Relaxed structures: ErSeI

Biaxial strain was applied to ErSeI in the (001) plane. Positive strain is tensile. The atoms and the rest of the lattice relaxed, so that the only stress is the imposed one.

ErSeI (Pmmn), spin-polarized, not the ground state, relaxed in rVV10:
{"group": "Pmmn", "origin": 2, "cell": {"a": 4.223, "b": 5.671, "c": 8.671}, "sites": [["Er", "2a", 0.25, 0.25, 0.8704], ["I", "2b", 0.25, 0.75, 0.3838], ["Se", "2b", 0.25, 0.75, 0.9027]]}

ErSeI (Pmmn), -0.5% biaxial strain in the (001) plane, spin-polarized, not the ground state, relaxed in rVV10:
{"group": "Pmmn", "origin": 2, "cell": {"a": 4.202, "b": 5.642, "c": 8.739}, "sites": [["Er", "2a", 0.25, 0.25, 0.87], ["I", "2b", 0.25, 0.75, 0.3829], ["Se", "2b", 0.25, 0.75, 0.9037]]}

ErSeI (Pmmn), +0.5% biaxial strain in the (001) plane, spin-polarized, not the ground state, relaxed in rVV10:
{"group": "Pmmn", "origin": 2, "cell": {"a": 4.244, "b": 5.699, "c": 8.595}, "sites": [["Er", "2a", 0.25, 0.25, 0.8709], ["I", "2b", 0.25, 0.75, 0.3845], ["Se", "2b", 0.25, 0.75, 0.9016]]}

ErSeI (Pmmn), +1% biaxial strain in the (001) plane, spin-polarized, not the ground state, relaxed in rVV10:
{"group": "Pmmn", "origin": 2, "cell": {"a": 4.265, "b": 5.727, "c": 8.557}, "sites": [["Er", "2a", 0.25, 0.25, 0.8711], ["I", "2b", 0.25, 0.75, 0.385], ["Se", "2b", 0.25, 0.75, 0.9014]]}

ErSeI (Pmmn), +1% biaxial strain in the (001) plane, other dimensions held, spin-polarized, not the ground state, relaxed in rVV10:
{"group": "Pmmn", "origin": 2, "cell": {"a": 4.265, "b": 5.727, "c": 8.67}, "sites": [["Er", "2a", 0.25, 0.25, 0.8726], ["I", "2b", 0.25, 0.75, 0.379], ["Se", "2b", 0.25, 0.75, 0.9038]]}
